Monoclinic GaAl3InSb5 from first principles

This crystal was derived from GaAl4Sb5 (Imm2) by replacing 25% of the Al by In in an ordered pattern.

r2SCAN: meta-GGA DFT (VASP), gave the structure
PBEsol: plane-wave DFT (VASP), relaxed for itself
PET-OMAD-S: machine-learned potential, relaxed for itself

Computing times, on virtual CPUs of a shared server
Method | k-points | One run
r2SCAN (VASP) | 6×6×6 | not given
r2SCAN (GPAW) | 6×6×6 | 15 min on 8 CPUs
PBEsol (VASP) | 6×6×6 | not given
PET-OMAD-S | n/a | under 1 s on 1 CPU
One run is the wall time to compute the 10-atom cell from scratch, at fixed geometry with those k-points, plus any analysis of its bands, orbitals and charges, which differs between methods.

The crystal is monoclinic, Cm (No. 8), with a = 22.938 Å, b = 4.417 Å, c = 6.246 Å, β = 105.8°. Its sites are In 2a (0.5997, 0, 0.599); Al 2a (0.2022, 0, 0.204), 2a (0.8024, 0, 0.802), 2a (0.3982, 0, 0.397); Ga 2a (0.9974, 0, 0.997); Sb 2a (0.4949, 0, 0.236), 2a (0.0995, 0, 0.874), 2a (0.7054, 0, 0.449), 2a (0.2999, 0, 0.045), 2a (0.9005, 0, 0.645). Al has 4 Sb at 2.67 to 2.69 Å; In has 4 Sb at 2.80 to 2.83 Å; Ga has 4 Sb at 2.66 to 2.67 Å.

At 0 K, PET-OMAD-S finds no imaginary vibration in a supercell of 80 atoms. Its r2SCAN energy of mixing from GaAl4Sb5 and GaIn4Sb5 in the Imm2 structure is +4 meV/atom.

Band gap (eV): r2SCAN gives 1.05, PBEsol gives 0.64
Formation energy (eV/atom): r2SCAN gives −0.242, PBEsol gives −0.099, PET-OMAD-S gives −0.105
Volume per atom (Å³): r2SCAN gives 30.45, PBEsol gives 30.16, PET-OMAD-S gives 30.00
Bulk modulus (GPa): PET-OMAD-S gives 49
Harmonic-mean electron mass (m_e): PBEsol gives 0.049
Harmonic-mean hole mass (m_e): r2SCAN gives 0.16, PBEsol gives 0.11

In r2SCAN the gap is nearly direct; the valence edge is mainly Sb p.